Relaxed structures: Ga2TeS

In Ga2TeS, every Ga atom was replaced by Al, Hg or Pb. Each began in the structure of Ga2TeS, and the atoms and the lattice relaxed within its symmetry.

Pb2TeS (Fmmm), unstable to distortion according to a learned potential, relaxed in r2SCAN (VASP):
{"group": "Fmmm", "cell": {"a": 7.775, "b": 10.557, "c": 11.367}, "sites": [["Pb", "8f", 0.25, 0.25, 0.25], ["Pb", "8g", 0.2175, 0, 0], ["S", "8i", 0, 0, 0.2111], ["Te", "8h", 0, 0.2139, 0.5]]}

Pb2TeS (Fmmm), unstable to distortion according to a learned potential, relaxed in PBEsol (VASP):
{"group": "Fmmm", "cell": {"a": 7.656, "b": 10.353, "c": 11.147}, "sites": [["Pb", "8f", 0.25, 0.25, 0.25], ["Pb", "8g", 0.2182, 0, 0], ["S", "8i", 0, 0, 0.2149], ["Te", "8h", 0, 0.2166, 0.5]]}

Al2TeS (Fmmm), held on the lattice of Ga2TeS, relaxed in r2SCAN (VASP):
{"group": "Fmmm", "cell": {"a": 6.452, "b": 11.082, "c": 11.427}, "sites": [["Al", "8f", 0.25, 0.25, 0.25], ["Al", "8g", 0.2239, 0, 0], ["S", "8h", 0, 0.1566, 0], ["Te", "8i", 0, 0, 0.3285]]}

Al2TeS (Fmmm), held on the lattice of Ga2TeS, relaxed in PBEsol (VASP):
{"group": "Fmmm", "cell": {"a": 6.378, "b": 10.834, "c": 10.981}, "sites": [["Al", "8f", 0.25, 0.25, 0.25], ["Al", "8g", 0.2242, 0, 0], ["S", "8h", 0, 0.1632, 0], ["Te", "8i", 0, 0, 0.3203]]}
